Relaxed structures from a DFT study of S on O's site in Al2O3 (R-3c)

They can include metastable forms and reference structures, such as a clean host or a free molecule. Learned potentials proposed many of the starting structures, and made any amorphous part.

A periodic cell (Al76O113S, charge +2), relaxed in r2SCAN:
190
Lattice="7.1392 9.6176 4.3319 11.8987 -1.3739 -4.3319 -4.7595 10.9915 -4.3319" pbc="T T T"
O 5.44 9.732 -7.61
O 8.078 11.045 -7.624
O 7.887 8.212 -7.489
Al 7.042 9.715 -6.823
Al 9.726 11.26 -6.441
Al 4.698 10.993 -6.271
Al 7.136 6.871 -6.241
O 6.347 10.869 -5.451
O 11.259 10.937 -5.455
O 8.801 12.545 -5.48
O 8.783 4.228 -5.404
O 6.21 5.492 -5.412
O 10.974 5.501 -5.403
O 3.997 6.722 -5.428
O 8.797 6.751 -5.376
O 1.637 8.344 -5.416
O 6.332 8.319 -5.401
O 11.21 8.339 -5.382
O 3.813 9.604 -5.415
O 1.647 10.878 -5.407
O 4.031 12.47 -5.4
O 6.211 13.737 -5.424
O 10.986 13.748 -5.423
O 8.782 15.017 -5.417
S 8.77 9.861 -5.139
Al 7.119 12.367 -4.674
Al 7.126 4.112 -4.567
Al 11.91 4.129 -4.58
Al 4.639 8.185 -4.585
Al -0.01 8.253 -4.572
Al 2.38 12.36 -4.566
Al 11.942 12.389 -4.569
Al 9.524 16.484 -4.576
Al 9.693 8.014 -4.411
Al 11.884 1.405 -4.118
Al 9.505 5.406 -4.071
Al 4.755 5.473 -4.093
Al -2.378 9.645 -4.071
Al 2.361 9.624 -4.09
Al 11.96 9.615 -4.077
Al 4.769 13.721 -4.091
Al 9.534 13.726 -4.104
Al 11.88 17.851 -4.107
Al 6.913 9.326 -4.018
O 8.174 10.72 -3.752
O 10.238 1.258 -3.259
O 12.627 2.88 -3.268
O 5.68 4.11 -3.257
O 3.097 5.379 -3.269
O 3.272 8.23 -3.255
O 5.77 12.289 -3.256
O 10.447 12.327 -3.271
O 0.932 12.378 -3.259
O 7.871 13.516 -3.256
O -1.622 13.756 -3.344
O 10.243 15.208 -3.258
O 8.043 -0.005 -3.246
O 7.865 2.844 -3.244
O 10.445 4.092 -3.242
O 7.862 5.352 -3.233
O 12.636 5.382 -3.247
O 10.27 6.872 -3.17
O 0.721 6.984 -3.248
O 5.473 6.973 -3.247
O 8.058 8.152 -3.198
O 12.84 8.226 -3.236
O -1.462 8.267 -3.227
O 10.361 9.414 -3.151
O 0.724 9.511 -3.242
O 5.401 9.483 -3.205
O 3.11 11.101 -3.244
O 12.644 11.109 -3.242
O -1.645 11.159 -3.221
O 3.133 13.618 -3.237
O 12.633 13.631 -3.248
O 5.497 15.195 -3.241
O 15.011 15.259 -3.231
O 8.06 16.466 -3.25
O 12.828 16.501 -3.245
O 10.24 17.736 -3.248
Al 4.753 2.746 -2.429
Al 9.51 2.734 -2.407
Al 14.27 2.859 -2.431
Al 7.121 6.806 -2.364
Al 11.94 6.849 -2.367
Al -2.373 6.879 -2.394
Al 2.371 6.857 -2.411
Al 9.642 10.931 -2.371
Al 0.037 10.998 -2.399
Al 4.74 10.99 -2.385
Al 14.288 10.991 -2.397
Al 2.392 15.11 -2.398
Al 7.137 15.115 -2.415
Al 11.895 15.113 -2.414
Al 9.503 19.22 -2.406
Al 2.386 4.134 -1.951
Al 4.761 0.001 -1.92
Al 7.144 4.099 -1.92
Al 11.886 4.128 -1.931
Al 0.017 8.236 -1.93
Al 4.74 8.225 -1.9
Al 14.284 8.243 -1.921
Al 2.391 12.374 -1.922
Al 11.922 12.368 -1.922
Al 16.657 12.369 -1.919
Al 0.022 16.496 -1.927
Al 4.757 16.497 -1.901
Al 9.496 16.474 -1.938
Al 9.524 8.198 -1.835
Al 7.076 12.465 -1.828
O 8.766 12.206 -1.162
O 4.025 1.494 -1.097
O 6.223 2.738 -1.087
O 1.452 2.768 -1.125
O -0.729 4.02 -1.093
O 4.046 4.024 -1.12
O 8.794 3.995 -1.075
O 1.651 5.609 -1.097
O 6.413 5.59 -1.074
O 11.178 5.588 -1.054
O 15.935 5.606 -1.082
O 3.834 6.863 -1.087
O 13.365 6.867 -1.072
O 1.66 8.131 -1.084
O 6.406 8.121 -1.079
O 15.929 8.13 -1.093
O 4.04 9.733 -1.068
O 8.786 9.723 -1.112
O 13.55 9.724 -1.078
O 1.48 10.989 -1.077
O 6.264 10.98 -1.135
O 10.991 10.989 -1.067
O 15.735 10.992 -1.087
O 13.553 12.249 -1.078
O 4.056 12.256 -1.087
O 11.162 13.833 -1.097
O 1.681 13.862 -1.079
O 6.374 13.894 -1.067
O 3.842 15.128 -1.064
O 8.577 15.088 -1.11
O 1.657 16.381 -1.071
O 6.409 16.385 -1.075
O 4.024 17.992 -1.05
O 6.209 19.254 -1.062
O 8.595 6.84 -1.042
O 11.177 8.104 -1.042
Al 2.359 1.397 -0.327
Al 16.648 9.62 -0.26
Al 9.511 13.727 -0.266
Al 4.761 5.499 -0.244
Al 9.524 5.468 -0.216
Al 2.393 9.61 -0.232
Al 7.138 9.603 -0.237
Al 11.912 9.601 -0.223
Al 4.733 13.756 -0.214
Al 2.371 17.865 -0.236
Al 4.802 2.775 0.199
Al 2.383 6.886 0.231
Al 14.271 10.986 0.244
Al 7.129 15.131 0.247
Al 7.148 6.858 0.267
Al 11.895 6.857 0.264
Al 4.751 10.991 0.257
Al 9.518 10.975 0.254
Al 2.391 15.134 0.25
O 8.053 13.732 1.043
O 5.504 4.242 1.079
O 3.318 5.533 1.072
O 8.071 5.488 1.106
O 10.248 6.744 1.111
O 5.5 6.763 1.088
O 12.62 8.346 1.098
O 3.119 8.357 1.079
O 7.875 8.357 1.084
O 5.687 9.622 1.075
O 10.433 9.608 1.084
O 3.11 10.886 1.087
O 7.867 10.88 1.067
O 12.622 10.873 1.084
O 5.491 12.478 1.068
O 10.235 12.473 1.053
O 3.303 13.749 1.091
O 5.484 15.012 1.097
Al 4.762 8.245 1.921
Al 9.519 8.238 1.94
Al 7.137 12.371 1.91
Al 7.133 9.621 2.401
O 6.407 11.109 3.237
O 6.226 8.252 3.26
O 8.783 9.512 3.252

A periodic cell (Al76O113S, charge +4), relaxed in r2SCAN:
190
Lattice="7.1392 9.6176 4.3319 11.8987 -1.3739 -4.3319 -4.7595 10.9915 -4.3319" pbc="T T T"
O 5.431 9.729 -7.606
O 7.912 8.17 -7.494
O 8.091 10.962 -7.515
Al 7.017 9.626 -6.866
Al 9.643 11.168 -6.397
Al 7.118 6.864 -6.266
Al 4.722 11.004 -6.277
O 8.792 4.182 -5.385
O 6.214 5.492 -5.418
O 10.989 5.648 -5.371
O 8.727 6.597 -5.422
O 4.045 6.755 -5.43
O 1.675 8.354 -5.45
O 6.504 8.444 -5.39
O 3.868 9.612 -5.424
O 1.669 10.878 -5.434
O 6.466 10.891 -5.438
O 11.152 10.851 -5.406
O 4.038 12.47 -5.408
O 8.811 12.457 -5.418
O 6.217 13.743 -5.408
O 10.97 13.737 -5.426
O 8.791 15.001 -5.415
Al 10.221 7.3 -4.92
Al 0.024 8.248 -4.662
Al 7.079 4.082 -4.588
Al 11.93 4.128 -4.554
Al 4.732 8.216 -4.579
Al 2.381 12.357 -4.577
Al 7.163 12.429 -4.574
Al 11.899 12.394 -4.563
Al 9.521 16.492 -4.576
S 9.102 9.102 -4.372
Al 12.051 9.656 -4.161
Al 11.895 1.387 -4.086
Al 4.759 5.48 -4.109
Al -2.371 9.617 -4.088
Al 2.422 9.623 -4.132
Al 4.755 13.737 -4.075
Al 9.531 13.762 -4.086
Al 11.873 17.847 -4.119
Al 9.384 5.262 -3.978
Al 6.858 9.804 -4.028
O 8.055 0.002 -3.254
O 5.673 4.111 -3.255
O 3.128 5.368 -3.257
O 12.627 5.384 -3.258
O 0.778 6.964 -3.288
O 5.511 6.997 -3.279
O 3.307 8.226 -3.268
O 12.792 8.245 -3.266
O 8.059 8.485 -3.295
O 0.771 9.509 -3.33
O 10.183 9.629 -3.301
O 3.1 11.114 -3.255
O 12.619 11.108 -3.254
O 0.918 12.382 -3.259
O 7.871 13.631 -3.253
O 12.623 13.629 -3.251
O -1.639 13.683 -3.298
O 10.257 15.233 -3.257
O 14.989 15.23 -3.27
O 8.063 16.482 -3.253
O 10.245 17.748 -3.265
O 10.254 1.245 -3.236
O 7.869 2.859 -3.246
O 12.634 2.86 -3.239
O 10.455 4.079 -3.228
O 7.803 5.376 -3.214
O 10.227 6.914 -3.192
O -1.445 8.256 -3.2
O 5.375 9.526 -3.212
O -1.656 11.105 -3.183
O 7.851 11.126 -3.242
O 5.68 12.353 -3.25
O 10.429 12.38 -3.244
O 3.106 13.634 -3.249
O 5.487 15.223 -3.245
O 12.835 16.516 -3.234
Al -2.421 6.819 -2.467
Al 0.066 10.991 -2.475
Al 4.749 2.743 -2.418
Al 9.515 2.71 -2.379
Al 14.283 2.812 -2.416
Al 2.443 6.83 -2.422
Al 11.945 6.846 -2.363
Al 4.706 11.03 -2.358
Al 14.282 10.996 -2.402
Al 2.374 15.119 -2.408
Al 7.14 15.121 -2.411
Al 11.898 15.113 -2.417
Al 9.514 19.228 -2.436
Al 7.035 6.766 -2.315
Al 9.473 11.132 -2.303
Al 0.222 8.222 -2.107
Al 4.773 0 -1.933
Al 2.38 4.115 -1.922
Al 7.124 4.075 -1.907
Al 11.899 4.117 -1.905
Al 4.732 8.259 -1.911
Al 14.285 8.254 -1.92
Al 16.665 12.336 -1.918
Al 2.395 12.404 -1.934
Al 7.092 12.396 -1.902
Al 11.896 12.373 -1.925
Al 0.006 16.493 -1.927
Al 4.753 16.485 -1.916
Al 9.526 16.478 -1.941
Al 9.53 8.189 -1.753
O -0.466 9.706 -1.166
O 4.032 1.473 -1.083
O 1.449 2.745 -1.07
O 6.212 2.729 -1.087
O -0.723 4.037 -1.07
O 4.032 4.007 -1.093
O 8.788 4.004 -1.086
O 1.653 5.617 -1.092
O 6.397 5.576 -1.056
O 11.167 5.611 -1.076
O 15.931 5.606 -1.088
O 8.561 6.847 -1.102
O 3.863 6.858 -1.094
O 13.354 6.874 -1.086
O 1.722 8.126 -1.112
O 6.429 8.132 -1.129
O 11.181 8.148 -1.101
O 15.93 8.131 -1.098
O 4.038 9.738 -1.066
O 8.789 9.723 -1.095
O 13.541 9.729 -1.09
O 1.517 11.021 -1.101
O 6.213 10.993 -1.081
O 10.952 10.988 -1.101
O 15.73 10.986 -1.082
O 13.534 12.237 -1.091
O 4.032 12.268 -1.073
O 8.753 12.269 -1.054
O 11.164 13.847 -1.087
O 1.638 13.855 -1.084
O 6.396 13.868 -1.076
O 3.832 15.117 -1.076
O 8.598 15.11 -1.092
O 1.644 16.376 -1.087
O 6.408 16.384 -1.084
O 4.034 17.979 -1.061
O 6.214 19.247 -1.077
Al 2.384 1.372 -0.305
Al 16.643 9.618 -0.262
Al 2.371 17.847 -0.259
Al 4.749 5.484 -0.23
Al 9.52 5.467 -0.218
Al 2.416 9.613 -0.24
Al 7.126 9.624 -0.231
Al 11.907 9.633 -0.233
Al 4.75 13.749 -0.231
Al 9.518 13.751 -0.232
Al 4.783 2.768 0.211
Al 2.395 6.879 0.23
Al 14.274 10.984 0.242
Al 2.371 15.106 0.23
Al 7.149 15.1 0.227
Al 7.129 6.863 0.293
Al 11.904 6.86 0.267
Al 4.76 10.997 0.266
Al 9.514 10.989 0.292
O 5.487 4.239 1.082
O 3.306 5.517 1.076
O 8.065 5.499 1.09
O 5.485 6.769 1.083
O 10.239 6.765 1.073
O 3.098 8.362 1.079
O 7.871 8.354 1.076
O 12.618 8.354 1.076
O 5.684 9.613 1.083
O 10.436 9.61 1.08
O 3.098 10.883 1.085
O 7.864 10.875 1.095
O 12.619 10.881 1.074
O 5.49 12.48 1.096
O 10.24 12.471 1.089
O 3.304 13.748 1.09
O 8.066 13.743 1.092
O 5.507 15.005 1.101
Al 4.752 8.247 1.92
Al 9.517 8.243 1.931
Al 7.142 12.371 1.928
Al 7.132 9.619 2.409
O 6.227 8.248 3.265
O 8.785 9.502 3.265
O 6.419 11.107 3.272

A periodic cell (Al76O113S, charge +1, atomic moments summing to 0.8 μB), relaxed in r2SCAN:
190
Lattice="7.1392 9.6176 4.3319 11.8987 -1.3739 -4.3319 -4.7595 10.9915 -4.3319" pbc="T T T"
O 5.425 9.735 -7.612
O 8.067 11.039 -7.636
O 7.876 8.192 -7.531
Al 7.016 9.701 -6.833
Al 9.708 11.247 -6.407
Al 4.706 11.004 -6.26
Al 7.135 6.882 -6.228
O 11.25 10.926 -5.452
O 8.803 12.524 -5.453
O 8.785 4.213 -5.407
O 6.214 5.497 -5.412
O 10.979 5.489 -5.407
O 4.015 6.744 -5.421
O 8.801 6.711 -5.375
O 6.364 8.35 -5.392
O 11.249 8.314 -5.376
O 1.642 8.352 -5.418
O 3.82 9.613 -5.416
S 8.788 9.618 -5.417
O 1.643 10.882 -5.414
O 6.364 10.879 -5.438
O 4.019 12.48 -5.411
O 6.217 13.726 -5.416
O 10.983 13.751 -5.425
O 8.787 15.02 -5.421
Al 7.123 4.112 -4.572
Al 11.914 4.125 -4.577
Al -0.003 8.247 -4.576
Al 4.706 8.219 -4.574
Al 7.138 12.346 -4.599
Al 2.376 12.364 -4.568
Al 11.93 12.392 -4.565
Al 9.518 16.489 -4.569
Al 9.707 7.99 -4.421
Al 11.884 1.402 -4.117
Al 9.503 5.396 -4.075
Al 4.755 5.488 -4.093
Al -2.368 9.639 -4.093
Al 2.373 9.62 -4.095
Al 11.937 9.624 -4.086
Al 4.764 13.732 -4.086
Al 9.524 13.738 -4.097
Al 11.876 17.85 -4.108
Al 7.015 9.53 -3.999
O 10.237 1.258 -3.257
O 12.629 2.876 -3.263
O 5.68 4.118 -3.257
O 3.104 5.384 -3.261
O 3.285 8.236 -3.255
O 0.732 9.505 -3.251
O 7.878 11.04 -3.302
O -1.606 11.157 -3.286
O 5.689 12.345 -3.253
O 10.44 12.347 -3.268
O 0.929 12.381 -3.261
O 7.869 13.601 -3.26
O -1.627 13.743 -3.325
O 10.249 15.22 -3.256
O 10.239 17.745 -3.25
O 8.041 0.003 -3.248
O 7.865 2.851 -3.247
O 10.447 4.089 -3.24
O 7.862 5.361 -3.236
O 12.635 5.381 -3.247
O 10.27 6.867 -3.173
O 0.725 6.981 -3.249
O 5.478 6.975 -3.244
O 8.067 8.195 -3.195
O 12.828 8.237 -3.235
O -1.461 8.265 -3.23
O 5.426 9.496 -3.219
O 10.293 9.453 -3.211
O 3.102 11.105 -3.248
O 12.635 11.11 -3.247
O 3.116 13.63 -3.244
O 12.632 13.634 -3.249
O 5.489 15.215 -3.242
O 15.01 15.252 -3.234
O 8.06 16.478 -3.245
O 12.827 16.504 -3.243
Al 9.512 2.732 -2.399
Al 4.754 2.752 -2.427
Al 14.27 2.85 -2.423
Al 7.124 6.838 -2.382
Al 11.934 6.849 -2.368
Al -2.373 6.87 -2.4
Al 2.381 6.863 -2.413
Al 0.039 10.991 -2.41
Al 4.737 11.002 -2.389
Al 9.53 10.972 -2.405
Al 14.281 10.996 -2.404
Al 2.388 15.116 -2.401
Al 7.138 15.103 -2.409
Al 11.898 15.117 -2.408
Al 9.505 19.229 -2.408
Al 4.758 0.005 -1.929
Al 2.385 4.133 -1.946
Al 7.143 4.111 -1.923
Al 11.885 4.117 -1.92
Al 0.027 8.225 -1.935
Al 4.747 8.239 -1.912
Al 14.278 8.249 -1.925
Al 2.385 12.38 -1.924
Al 7.128 12.371 -1.927
Al 11.896 12.362 -1.925
Al 16.657 12.361 -1.931
Al 0.017 16.497 -1.928
Al 4.76 16.494 -1.911
Al 9.506 16.481 -1.93
Al 9.503 8.228 -1.849
O 4.027 1.501 -1.102
O 6.221 2.746 -1.09
O 1.454 2.766 -1.117
O -0.73 4.018 -1.09
O 4.043 4.027 -1.11
O 8.794 4.003 -1.078
O 1.656 5.61 -1.091
O 6.413 5.6 -1.079
O 11.179 5.591 -1.057
O 15.93 5.609 -1.083
O 3.839 6.87 -1.087
O 13.36 6.871 -1.074
O 1.665 8.128 -1.085
O 6.404 8.128 -1.076
O 11.167 8.117 -1.064
O 15.923 8.132 -1.093
O 4.028 9.731 -1.073
O 8.783 9.727 -1.077
O 13.544 9.729 -1.082
O 1.477 10.995 -1.082
O 6.221 10.986 -1.095
O 10.972 10.983 -1.089
O 15.729 10.993 -1.088
O 8.783 12.241 -1.107
O 4.033 12.258 -1.082
O 13.542 12.252 -1.083
O 11.165 13.845 -1.093
O 1.669 13.866 -1.081
O 6.405 13.851 -1.088
O 3.843 15.124 -1.07
O 8.59 15.106 -1.093
O 1.655 16.383 -1.075
O 6.408 16.379 -1.076
O 4.026 17.987 -1.06
O 6.213 19.243 -1.078
O 8.594 6.851 -1.05
Al 2.364 1.391 -0.317
Al 16.641 9.624 -0.258
Al 9.512 13.734 -0.257
Al 4.762 5.505 -0.247
Al 9.522 5.479 -0.221
Al 2.386 9.616 -0.236
Al 7.129 9.615 -0.235
Al 11.898 9.613 -0.238
Al 4.759 13.745 -0.239
Al 2.373 17.861 -0.237
Al 4.794 2.775 0.203
Al 2.382 6.886 0.23
Al 4.754 10.994 0.246
Al 9.514 10.99 0.238
Al 14.267 10.991 0.24
Al 2.392 15.126 0.248
Al 7.136 15.116 0.235
Al 7.143 6.866 0.257
Al 11.894 6.862 0.262
O 5.5 4.246 1.078
O 3.315 5.532 1.073
O 8.065 5.495 1.1
O 5.495 6.766 1.088
O 10.245 6.755 1.1
O 3.11 8.359 1.081
O 7.866 8.357 1.088
O 12.62 8.353 1.088
O 5.679 9.621 1.083
O 10.434 9.618 1.083
O 3.107 10.886 1.085
O 7.864 10.881 1.077
O 12.619 10.88 1.078
O 5.487 12.48 1.077
O 10.242 12.478 1.066
O 3.303 13.747 1.086
O 8.058 13.742 1.065
O 5.489 15.007 1.086
Al 4.755 8.248 1.92
Al 9.515 8.245 1.927
Al 7.139 12.372 1.908
Al 7.13 9.622 2.4
O 8.784 9.51 3.243
O 6.401 11.109 3.239
O 6.22 8.252 3.262

A periodic cell (Al76O113S, charge +3, atomic moments summing to 0.8 μB), relaxed in r2SCAN:
190
Lattice="7.1392 9.6176 4.3319 11.8987 -1.3739 -4.3319 -4.7595 10.9915 -4.3319" pbc="T T T"
O 5.439 9.722 -7.597
O 7.922 8.181 -7.48
O 8.098 10.961 -7.514
Al 7.018 9.63 -6.831
Al 9.655 11.149 -6.374
Al 7.115 6.861 -6.257
Al 4.747 10.992 -6.253
O 1.675 8.353 -5.452
O 8.801 4.178 -5.389
O 6.215 5.484 -5.417
O 10.967 5.655 -5.369
O 8.714 6.59 -5.425
O 4.047 6.755 -5.429
O 6.495 8.398 -5.379
O 3.867 9.605 -5.422
O 6.486 10.835 -5.403
O 1.672 10.877 -5.439
O 11.243 10.893 -5.449
O 4.049 12.464 -5.406
O 8.82 12.47 -5.417
O 6.23 13.729 -5.407
O 10.98 13.746 -5.426
O 8.796 15.007 -5.417
Al 10.124 7.43 -4.932
Al 0.031 8.253 -4.651
S 9.177 9.414 -4.719
Al 7.099 4.085 -4.578
Al 11.925 4.134 -4.552
Al 4.748 8.217 -4.57
Al 2.392 12.358 -4.582
Al 7.161 12.379 -4.565
Al 11.92 12.409 -4.566
Al 9.519 16.497 -4.579
Al 12.065 9.665 -4.166
Al 11.906 1.381 -4.078
Al 4.764 5.479 -4.101
Al -2.364 9.623 -4.09
Al 2.429 9.619 -4.131
Al 4.771 13.737 -4.077
Al 9.529 13.759 -4.089
Al 11.88 17.845 -4.116
Al 9.415 5.299 -4.005
Al 6.986 9.644 -3.945
O 10.161 9.677 -3.412
O 8.062 0 -3.251
O 5.679 4.107 -3.257
O 3.126 5.366 -3.255
O 12.626 5.392 -3.257
O 0.774 6.964 -3.277
O 5.485 6.979 -3.261
O 3.307 8.228 -3.264
O 12.806 8.255 -3.265
O 0.78 9.5 -3.325
O 3.116 11.11 -3.26
O 12.637 11.115 -3.255
O 0.943 12.381 -3.272
O 10.441 12.383 -3.251
O 7.876 13.626 -3.25
O 12.635 13.632 -3.252
O -1.631 13.677 -3.292
O 10.26 15.232 -3.256
O 14.999 15.231 -3.27
O 8.065 16.483 -3.257
O 10.247 17.748 -3.267
O 10.267 1.239 -3.225
O 7.875 2.847 -3.244
O 12.639 2.863 -3.239
O 10.456 4.085 -3.23
O 7.824 5.359 -3.22
O 10.221 6.945 -3.234
O -1.447 8.266 -3.192
O 5.404 9.512 -3.215
O -1.622 11.11 -3.208
O 7.852 11.118 -3.216
O 5.686 12.355 -3.247
O 3.121 13.635 -3.249
O 5.497 15.225 -3.245
O 12.839 16.511 -3.236
O 7.936 8.32 -3.057
Al -2.41 6.823 -2.45
Al 0.092 10.99 -2.481
Al 4.759 2.742 -2.419
Al 9.52 2.711 -2.381
Al 14.288 2.805 -2.413
Al 2.443 6.835 -2.418
Al 7.074 6.809 -2.358
Al 11.919 6.867 -2.378
Al 4.733 11.015 -2.375
Al 14.293 10.996 -2.398
Al 2.385 15.12 -2.408
Al 7.148 15.118 -2.412
Al 11.901 15.113 -2.412
Al 9.518 19.229 -2.436
Al 9.481 11.117 -2.315
Al 0.201 8.212 -2.076
Al 4.776 0.002 -1.943
Al 2.385 4.115 -1.921
Al 7.136 4.091 -1.911
Al 11.902 4.117 -1.904
Al 4.742 8.25 -1.909
Al 9.444 8.199 -1.873
Al 14.287 8.253 -1.923
Al 16.672 12.335 -1.916
Al 2.418 12.403 -1.938
Al 7.106 12.391 -1.903
Al 11.905 12.373 -1.927
Al 0.012 16.495 -1.93
Al 4.762 16.488 -1.916
Al 9.531 16.479 -1.942
O -0.432 9.701 -1.154
O 4.041 1.476 -1.086
O 1.457 2.745 -1.066
O 6.223 2.734 -1.09
O -0.718 4.034 -1.067
O 4.038 4.008 -1.092
O 8.798 3.998 -1.081
O 1.652 5.614 -1.089
O 6.406 5.587 -1.071
O 11.166 5.613 -1.084
O 15.933 5.608 -1.088
O 8.578 6.835 -1.067
O 3.859 6.856 -1.088
O 13.345 6.881 -1.089
O 1.725 8.121 -1.107
O 6.399 8.128 -1.066
O 15.933 8.13 -1.091
O 11.134 8.16 -1.147
O 4.046 9.735 -1.067
O 8.804 9.746 -1.081
O 13.545 9.728 -1.09
O 1.543 11.02 -1.105
O 6.221 10.993 -1.074
O 10.964 10.988 -1.114
O 15.738 10.982 -1.079
O 13.545 12.239 -1.09
O 4.048 12.267 -1.076
O 8.767 12.275 -1.056
O 11.168 13.846 -1.087
O 1.662 13.861 -1.085
O 6.407 13.867 -1.074
O 3.846 15.119 -1.073
O 8.603 15.113 -1.09
O 1.651 16.377 -1.086
O 6.414 16.386 -1.077
O 4.039 17.982 -1.055
O 6.222 19.246 -1.08
Al 2.395 1.373 -0.292
Al 11.892 9.618 -0.255
Al 2.377 17.846 -0.254
Al 4.764 5.489 -0.237
Al 9.521 5.476 -0.22
Al 2.425 9.61 -0.242
Al 7.138 9.623 -0.225
Al 16.649 9.616 -0.249
Al 4.762 13.747 -0.231
Al 9.524 13.749 -0.232
Al 4.791 2.767 0.211
Al 2.395 6.876 0.234
Al 14.275 10.979 0.244
Al 2.387 15.11 0.232
Al 7.154 15.104 0.23
Al 7.142 6.863 0.274
Al 11.896 6.86 0.25
Al 4.769 10.997 0.26
Al 9.517 10.986 0.28
O 5.496 4.238 1.08
O 3.311 5.514 1.076
O 8.07 5.497 1.099
O 5.493 6.764 1.09
O 10.249 6.764 1.083
O 3.105 8.36 1.082
O 7.875 8.356 1.088
O 12.618 8.352 1.062
O 5.688 9.621 1.097
O 10.442 9.613 1.08
O 3.11 10.883 1.087
O 7.871 10.879 1.101
O 12.62 10.877 1.069
O 5.498 12.48 1.098
O 10.246 12.468 1.087
O 3.314 13.746 1.09
O 8.069 13.742 1.094
O 5.513 15.006 1.102
Al 4.761 8.248 1.921
Al 9.523 8.244 1.926
Al 7.148 12.371 1.933
Al 7.14 9.62 2.414
O 6.233 8.248 3.272
O 8.794 9.505 3.268
O 6.424 11.106 3.278
